Relaxed structures: ScOF

In ScOF, one O atom in 16 was replaced by P, S or Se. All runs used one cell of 48 atoms, in which the atoms and the lattice relaxed.

ScOF (P41212), relaxed in HSE06:
{"group": "P4_12_12", "cell": {"a": 4.884, "c": 6.37}, "sites": [["F", "4a", 0.2019, 0.7981, 0.25], ["O", "4a", 0.1816, 0.8184, 0.75], ["Sc", "4a", 0.0357, 0.0357, 0.5]]}

P substituting for O in ScOF (P41212), 1 in 16, spin-polarized, relaxed in HSE06:
48
Lattice="5.051 5.0521 6.3969 -4.8773 4.8773 -6.3961 -4.8784 4.8784 6.3978" pbc="T T T"
F -3.318 6.456 -3.192
Sc -2.27 2.283 -1.602
Sc -2.239 7.137 -1.605
F -1.447 3.415 0.016
Sc -4.685 5.071 0.001
O -3.307 6.449 0.001
F -6.341 8.309 -0.014
F -1.482 8.274 0.001
Sc -0.013 9.743 0.001
O 1.053 4.201 1.647
F -0.917 5.922 1.586
Sc -7.472 7.485 1.603
Sc -2.619 7.517 1.607
O -3.948 8.949 1.577
O 0.988 8.946 1.596
F -0.976 10.796 1.598
F -5.679 10.917 1.643
O -1.404 8.402 3.041
O -1.523 3.355 3.199
Sc -0.137 4.741 3.199
F -3.3 6.437 3.194
F 1.659 6.538 3.199
O -6.386 8.248 3.2
Sc -4.999 9.635 3.2
Sc 0 9.792 3.151
F -3.247 11.387 3.2
Sc -1.922 7.427 4.687
F 1.044 3.962 4.812
O -0.678 5.931 4.75
F -3.717 8.955 4.756
F 1.142 8.95 4.775
O -5.685 10.686 4.823
O -0.707 10.807 4.784
Sc -2.097 12.195 4.796
Sc 0.313 5.218 6.397
P -3.369 6.388 6.398
O 1.694 6.594 6.397
F -1.228 8.528 6.398
Sc -4.538 10.07 6.399
O -3.163 11.451 6.399
Sc 2.438 7.66 8
O 1.05 9.05 8.011
F -0.807 10.899 8.021
Sc -2.33 7.834 8.108
Sc 0.036 9.757 9.644
O -1.355 8.353 9.754
F 1.039 8.781 11.198
O -0.811 10.745 11.199

P substituting for O in ScOF (P41212), 1 in 16, spin-polarized, relaxed in PBEsol:
48
Lattice="5.0115 5.0117 6.3758 -4.8539 4.8539 -6.3756 -4.8542 4.8542 6.3759" pbc="T T T"
F -3.316 6.416 -3.198
Sc -2.268 2.281 -1.596
Sc -2.248 7.097 -1.606
F -1.437 3.407 0.017
Sc -4.67 5.038 0
O -3.301 6.407 0
F -1.492 8.216 0
F -6.301 8.271 -0.016
Sc -0.031 9.677 0
O 1.045 4.162 1.64
F -0.922 5.883 1.579
Sc -7.428 7.44 1.596
Sc -2.611 7.46 1.606
O -3.936 8.89 1.571
O 0.989 8.897 1.586
F -0.988 10.734 1.589
F -5.666 10.859 1.639
O -1.396 8.357 3.015
Sc 0 9.747 3.136
O -1.515 3.34 3.188
Sc -0.131 4.723 3.188
F -3.292 6.392 3.198
F 1.626 6.48 3.188
O -6.356 8.207 3.188
Sc -4.972 9.591 3.188
F -3.253 11.31 3.188
O -0.692 5.9 4.736
Sc -1.921 7.401 4.676
F -3.703 8.896 4.737
F 1.028 3.932 4.797
F 1.12 8.89 4.757
O -5.672 10.626 4.805
O -0.726 10.739 4.767
Sc -2.109 12.124 4.779
Sc 0.285 5.17 6.376
P -3.357 6.351 6.376
O 1.665 6.543 6.375
F -1.231 8.478 6.376
Sc -4.538 9.993 6.376
O -3.165 11.373 6.377
Sc 2.416 7.6 7.973
O 1.031 8.983 7.985
F -0.818 10.829 7.995
Sc -2.307 7.787 8.076
Sc 0.039 9.708 9.616
O -1.352 8.313 9.736
F 1.026 8.72 11.163
O -0.811 10.697 11.166

P substituting for O in ScOF (P41212), 1 in 16, spin-polarized, relaxed in r2SCAN:
48
Lattice="5.0088 5.0098 6.4192 -4.8589 4.8589 -6.4184 -4.86 4.86 6.42" pbc="T T T"
F -3.33 6.405 -3.213
Sc -2.277 2.285 -1.606
Sc -2.259 7.105 -1.614
F -1.427 3.418 0.017
Sc -4.683 5.036 0.001
O -3.311 6.408 0.001
F -1.499 8.22 0.001
F -6.301 8.292 -0.016
Sc -0.039 9.68 0.001
F -0.933 5.891 1.59
Sc -7.433 7.442 1.608
Sc -2.614 7.46 1.615
O -3.944 8.895 1.583
O 0.975 8.886 1.597
F -1 10.741 1.6
O 1.049 4.167 1.652
F -5.675 10.878 1.654
O -1.404 8.361 3.038
O -1.514 3.346 3.21
Sc -0.121 4.739 3.21
F -3.314 6.389 3.215
F 1.611 6.471 3.21
O -6.363 8.216 3.211
Sc -4.971 9.608 3.211
Sc 0.002 9.757 3.156
F -3.271 11.308 3.211
Sc -1.932 7.413 4.704
F 1.031 3.927 4.83
O -0.693 5.909 4.768
F -3.701 8.904 4.768
F 1.116 8.885 4.789
O -5.684 10.635 4.839
O -0.736 10.742 4.798
Sc -2.121 12.134 4.812
Sc 0.272 5.164 6.419
P -3.36 6.36 6.42
O 1.658 6.545 6.421
F -1.234 8.486 6.42
Sc -4.556 9.992 6.421
O -3.175 11.378 6.419
Sc 2.414 7.599 8.028
O 1.022 8.984 8.042
Sc -2.307 7.788 8.136
F -0.835 10.835 8.051
Sc 0.037 9.722 9.684
O -1.359 8.316 9.803
F 1.022 8.72 11.24
O -0.834 10.694 11.243

S substituting for O in ScOF (P41212), 1 in 16, relaxed in HSE06:
48
Lattice="5.0021 5.0108 6.4034 -4.8728 4.8728 -6.3967 -4.8815 4.8815 6.4101" pbc="T T T"
F -3.341 6.421 -3.206
Sc -2.267 2.276 -1.599
Sc -7.14 7.145 -1.594
Sc -2.254 7.121 -1.596
F -1.447 3.424 0.016
Sc -4.697 5.057 0.007
O -3.318 6.437 0.007
F -6.33 8.307 -0.003
F -1.482 8.272 0.007
Sc -0.006 9.748 0.007
Sc -2.609 2.614 1.607
F -0.938 5.901 1.586
Sc -7.479 7.487 1.612
Sc -2.633 7.501 1.609
O -3.965 8.923 1.586
O 0.93 8.897 1.613
F -0.982 10.771 1.609
O 1.038 4.172 1.659
F -5.678 10.904 1.672
O -1.451 8.355 3.082
O -1.526 3.355 3.205
Sc -0.135 4.746 3.205
F -3.333 6.414 3.219
F 1.608 6.489 3.205
O -6.396 8.24 3.212
Sc -5.007 9.629 3.212
Sc -0.045 9.738 3.174
F -3.287 11.349 3.212
Sc -2.007 7.372 4.702
F 1.019 3.943 4.824
O -0.71 5.919 4.751
F 1.096 8.907 4.792
F -3.732 8.957 4.752
O -5.713 10.671 4.838
O -0.756 10.762 4.799
Sc 0.256 5.191 6.406
S -3.368 6.396 6.41
O 1.656 6.556 6.411
F -1.298 8.465 6.41
Sc -4.572 10.019 6.414
O -3.208 11.419 6.41
O 0.999 9.007 8.021
F -0.856 10.859 8.029
Sc -2.391 7.756 8.118
Sc -0.025 9.718 9.647
O -1.409 8.312 9.738
F 1.008 8.782 11.211
O -0.866 10.693 11.208

S substituting for O in ScOF (P41212), 1 in 16, relaxed in r2SCAN:
48
Lattice="4.9736 4.9825 6.4222 -4.8518 4.8518 -6.4154 -4.8606 4.8606 6.4291" pbc="T T T"
F -3.339 6.379 -3.226
Sc -2.268 2.277 -1.603
Sc -7.12 7.126 -1.598
Sc -2.266 7.093 -1.602
F -1.429 3.421 0.017
Sc -4.692 5.021 0.007
O -3.315 6.398 0.007
F -1.486 8.227 0.007
F -6.291 8.284 -0.003
Sc -0.018 9.694 0.007
Sc -2.587 2.593 1.612
F -0.945 5.877 1.589
Sc -7.436 7.444 1.617
Sc -2.619 7.447 1.615
O 0.922 8.844 1.615
O -3.949 8.873 1.59
F -0.991 10.724 1.612
O 1.044 4.152 1.666
F -5.66 10.87 1.68
O -1.443 8.319 3.08
O -1.514 3.346 3.215
Sc -0.119 4.741 3.215
F -3.333 6.373 3.24
F 1.581 6.441 3.215
O -6.364 8.209 3.221
Sc -4.971 9.602 3.221
Sc -0.035 9.704 3.18
F -3.291 11.282 3.221
Sc -2.011 7.357 4.715
F 1.016 3.915 4.84
O -0.709 5.905 4.764
F -3.703 8.913 4.763
F 1.089 8.852 4.805
O -0.768 10.71 4.811
O -5.7 10.624 4.853
Sc 0.232 5.152 6.425
S -3.356 6.365 6.429
O 1.636 6.518 6.43
F -1.293 8.428 6.429
Sc -4.569 9.953 6.433
O -3.203 11.357 6.428
O 0.988 8.953 8.048
Sc -2.364 7.71 8.144
F -0.869 10.81 8.054
Sc -0.018 9.686 9.679
O -1.402 8.278 9.778
F 1.002 8.731 11.247
O -0.877 10.643 11.243

Se substituting for O in ScOF (P41212), 1 in 16, relaxed in HSE06:
48
Lattice="5.0194 5.0189 6.4098 -4.8563 4.8402 -6.3974 -4.8843 4.8564 6.4314" pbc="T T T"
F -3.327 6.412 -3.205
Sc -2.279 2.279 -1.603
O -5.736 5.713 -1.606
Sc -2.264 7.126 -1.597
F -1.486 3.436 0.019
Sc -4.698 5.047 0.015
O -3.296 6.401 0.007
F -6.247 8.113 0
F -1.505 8.297 -0.004
Sc 0.004 9.721 0.019
O 0.972 4.077 1.597
F -5.839 5.842 1.644
F -0.919 5.921 1.594
Sc -7.474 7.444 1.618
Sc -2.66 7.516 1.595
O 0.85 8.767 1.64
O -4.023 8.901 1.563
F -0.853 10.835 1.587
F -5.452 11.056 1.838
O -1.521 8.424 3.068
O -1.567 3.378 3.23
Sc -0.125 4.721 3.196
F -3.323 6.423 3.227
F 1.737 6.408 3.178
O -6.429 8.249 3.225
Sc -4.987 9.591 3.241
Sc -0.03 9.717 3.176
F -3.183 11.246 3.232
O -0.572 6.049 4.631
Sc -1.991 7.395 4.671
F -3.8 8.808 4.844
F 1.097 8.873 4.8
O -5.695 10.672 4.843
Sc -2.117 12.104 4.829
F 0.965 3.947 4.851
O -5.765 5.751 4.865
Sc 0.177 5.275 6.415
O 1.679 6.544 6.417
F -1.341 8.499 6.409
Sc -4.604 10.021 6.438
O -3.183 11.354 6.431
Se -2.861 5.885 6.514
Sc 2.388 7.622 8.031
Sc -2.371 7.766 8.142
O 0.98 8.99 8.05
Sc -0.024 9.723 9.677
O -1.489 8.401 9.777
F 0.925 8.684 11.217

Se substituting for O in ScOF (P41212), 1 in 16, relaxed in PBEsol:
48
Lattice="4.973 4.973 6.3953 -4.8289 4.8091 -6.3795 -4.8552 4.8297 6.4156" pbc="T T T"
F -5.809 5.805 -4.817
F -3.32 6.357 -3.21
Sc -2.277 2.267 -1.597
Sc -2.277 7.082 -1.594
F -1.489 3.429 0.018
Sc -4.684 5.004 0.018
O -3.281 6.347 0.009
F -6.183 8.046 -0.002
F -1.514 8.243 -0.004
Sc -0.001 9.649 0.023
O 0.947 4.016 1.582
F -5.803 5.814 1.643
F -0.924 5.887 1.597
Sc -7.418 7.397 1.615
Sc -2.655 7.457 1.595
O 0.82 8.68 1.641
O -4.019 8.833 1.554
F -5.413 11.014 1.856
O -1.536 8.387 3.052
O -1.568 3.372 3.227
Sc -0.115 4.696 3.188
F 1.726 6.325 3.162
F -3.312 6.373 3.232
O -6.401 8.212 3.222
Sc -4.949 9.536 3.238
Sc -0.031 9.659 3.17
F -3.171 11.138 3.227
O -0.566 6.036 4.604
Sc -1.996 7.36 4.661
F 0.938 3.91 4.848
F -3.798 8.734 4.846
F 1.068 8.797 4.791
O -5.674 10.616 4.827
O -0.737 10.65 4.795
Sc -2.129 12.02 4.821
O -5.705 5.745 4.862
Sc 0.127 5.232 6.401
O 1.648 6.483 6.406
F -1.361 8.445 6.392
Sc -4.61 9.944 6.426
O -3.183 11.264 6.422
Se -2.785 5.793 6.498
Sc 2.36 7.551 8.013
O 0.952 8.909 8.038
Sc -2.359 7.7 8.118
Sc -0.032 9.664 9.657
O -1.507 8.363 9.761
F 0.894 8.603 11.189

Se substituting for O in ScOF (P41212), 1 in 16, relaxed in r2SCAN:
48
Lattice="4.9763 4.9728 6.4372 -4.8383 4.8121 -6.4191 -4.8644 4.8357 6.4575" pbc="T T T"
F -5.824 5.814 -4.843
F -3.331 6.346 -3.225
O -5.716 5.687 -1.613
Sc -2.288 7.089 -1.601
F -1.485 3.441 0.018
Sc -4.7 5.007 0.019
O -3.289 6.346 0.012
F -6.183 8.051 -0.005
F -1.53 8.254 -0.003
Sc -0.013 9.653 0.026
O 0.948 4.014 1.593
F -0.93 5.897 1.608
Sc -7.432 7.4 1.623
Sc -2.657 7.458 1.605
O -4.029 8.836 1.569
F -5.816 5.826 1.657
O 0.807 8.673 1.652
F -5.425 11.03 1.867
O -1.55 8.394 3.08
O -1.571 3.381 3.246
Sc -0.106 4.709 3.208
F 1.715 6.317 3.183
O -6.419 8.223 3.241
Sc -0.031 9.666 3.191
F -3.328 6.363 3.251
Sc -4.956 9.553 3.26
F -3.187 11.136 3.253
O -0.565 6.042 4.636
Sc -2.007 7.364 4.69
Sc 2.688 7.245 4.829
F 1.064 8.793 4.824
F 0.944 3.907 4.877
O -5.72 5.755 4.895
F -3.809 8.73 4.877
O -5.686 10.628 4.86
Sc -2.141 12.028 4.853
Sc 0.124 5.224 6.442
O 1.65 6.479 6.449
F -1.364 8.457 6.434
Se -2.803 5.807 6.546
Sc -4.629 9.942 6.468
O -3.189 11.263 6.463
Sc 2.361 7.552 8.067
O 0.944 8.91 8.09
Sc -2.355 7.709 8.177
Sc -0.028 9.679 9.723
O -1.515 8.376 9.827
F 0.89 8.604 11.264
